Relaxed structures: SrMg2Ag3

In SrMg2Ag3, every Mg atom was replaced by Zn, Cd or In. Each began in the structure of SrMg2Ag3, and the atoms and the lattice relaxed within its symmetry.

SrMg2Ag3 (P6/mmm), relaxed in PBEsol:
{"group": "P6/mmm", "cell": {"a": 5.877, "c": 4.433}, "sites": [["Ag", "3g", 0, 0.5, 0.5], ["Mg", "2c", "1/3", "2/3", 0], ["Sr", "1a", 0, 0, 0]]}

SrZn2Ag3 (P6/mmm), relaxed in PBEsol:
{"group": "P6/mmm", "cell": {"a": 5.682, "c": 4.227}, "sites": [["Ag", "3g", 0, 0.5, 0.5], ["Sr", "1a", 0, 0, 0], ["Zn", "2c", "1/3", "2/3", 0]]}

SrCd2Ag3 (P6/mmm), relaxed in PBEsol:
{"group": "P6/mmm", "cell": {"a": 5.78, "c": 4.577}, "sites": [["Ag", "3g", 0, 0.5, 0.5], ["Cd", "2c", "1/3", "2/3", 0], ["Sr", "1a", 0, 0, 0]]}

SrIn2Ag3 (P6/mmm), relaxed in PBEsol:
{"group": "P6/mmm", "cell": {"a": 5.89, "c": 4.535}, "sites": [["Ag", "3g", 0, 0.5, 0.5], ["In", "2c", "1/3", "2/3", 0], ["Sr", "1a", 0, 0, 0]]}

SrZn2Ag3 (P6/mmm), held on the lattice of SrMg2Ag3, relaxed in r2SCAN:
{"group": "P6/mmm", "cell": {"a": 5.944, "c": 4.466}, "sites": [["Ag", "3g", 0, 0.5, 0.5], ["Sr", "1a", 0, 0, 0], ["Zn", "2c", "1/3", "2/3", 0]]}

SrZn2Ag3 (P6/mmm), held on the lattice of SrMg2Ag3, relaxed in PBEsol:
{"group": "P6/mmm", "cell": {"a": 5.877, "c": 4.433}, "sites": [["Ag", "3g", 0, 0.5, 0.5], ["Sr", "1a", 0, 0, 0], ["Zn", "2c", "1/3", "2/3", 0]]}
